Relaxed structures: InGaN2

In InGaN2 at 1 GPa, every Ga atom was replaced by B or Al. Each began in the structure of InGaN2, and the atoms and the lattice relaxed at 1 GPa within its symmetry.

InBN2 (R3m), at 1 GPa, relaxed in PBEsol (Quantum ESPRESSO):
{"group": "R3m", "cell": {"a": 3.042, "c": 15.521}, "sites": [["B", "3a", 0, 0, 0.9933], ["In", "3a", 0, 0, 0.4967], ["N", "3a", 0, 0, 0.3603], ["N", "3a", 0, 0, 0.8998]]}

InAlN2 (R3m), at 1 GPa, relaxed in PBEsol (Quantum ESPRESSO):
{"group": "R3m", "cell": {"a": 3.294, "c": 16.381}, "sites": [["Al", "3a", 0, 0, 0.0007], ["In", "3a", 0, 0, 0.5013], ["N", "3a", 0, 0, 0.1142], ["N", "3a", 0, 0, 0.6338]]}
